Computed properties of MgTaPtAu (I-4m2)

MgTaPtAu was modelled from MgTaPt2 (P4/mmm) by making a 1 + 1 superlattice of Pt and Au (001) planes, then rearranging the Au and Pt atoms into a pattern of space group I-4m2.

We optimised the atoms and lattice with plane-wave r2SCAN in VASP, keeping the symmetry. For comparison we relaxed it with the machine-learned potential PET-OMat-S.

Computing times, on virtual CPUs of a shared Intel Xeon server
Method | k-points | One run
r2SCAN (VASP) | 5×5×5 | not given
r2SCAN (GPAW) | 5×5×5 | 18 min on 8 CPUs
LAK (VASP) | 5×5×5 | not given
PET-OMat-S | n/a | under 1 s on 1 CPU
One run is the wall time to compute the 16-atom cell from scratch, at fixed geometry with those k-points, plus any analysis of its bands, orbitals and charges, which differs between methods.

The density of states is a broadened average over interpolated bands, and can be 20% or more from the value at the Fermi level itself. The k-mesh alone can make changes of about 3% in the density of states, so its trend here is hardly resolved.

data_MgTaPtAu
_symmetry_space_group_name_H-M 'I-4m2'
_symmetry_Int_Tables_number 119
_cell_length_a 5.85
_cell_length_b 5.85
_cell_length_c 15.52
_cell_angle_alpha 90
_cell_angle_beta 90
_cell_angle_gamma 90
loop_
_atom_site_label
_atom_site_fract_x
_atom_site_fract_y
_atom_site_fract_z
Mg1 0.255 0.245 0.25
Ta1 0.2536 0.2536 0
Au1 0 0 0.1282
Au2 0 0.5 0.1307
Pt1 0.5 0 0.122
Pt2 0 0 0.3757

At 0 K, PET-OMat-S finds no imaginary vibration in a supercell of 64 atoms. In r2SCAN another ordering, of space group P4mm, lies 10 meV/atom lower.

Method | Formation energy (eV/atom) | Volume per atom (Å³) | Bulk modulus (GPa) | Density of states within 0.4 eV of E_F (states/eV per atom)
r2SCAN | −0.515 | 16.60 | n/a | 0.55
PET-OMat-S | −0.501 | 16.96 | 125 | n/a

It has no band gap in r2SCAN, and the states at the Fermi level are mainly Ta d and Pt d. The force field EAM has no result, as it relaxes the crystal to another structure.